Relaxed structures: ZrWB4

In ZrWB4, every Zr atom was replaced by V or Ta. Each began in the structure of ZrWB4, and the atoms and the lattice relaxed within its symmetry.

TaWB4 (P-6m2), held on the lattice of ZrWB4, relaxed in PBE (VASP):
{"group": "P-6m2", "cell": {"a": 3.067, "c": 14.924}, "sites": [["B", "1b", 0, 0, 0.5], ["B", "1c", "1/3", "2/3", 0], ["B", "1e", "2/3", "1/3", 0], ["B", "1f", "2/3", "1/3", 0.5], ["B", "2g", 0, 0, 0.2755], ["B", "2h", "1/3", "2/3", 0.2356], ["Ta", "2g", 0, 0, 0.119], ["W", "2h", "1/3", "2/3", 0.387]]}
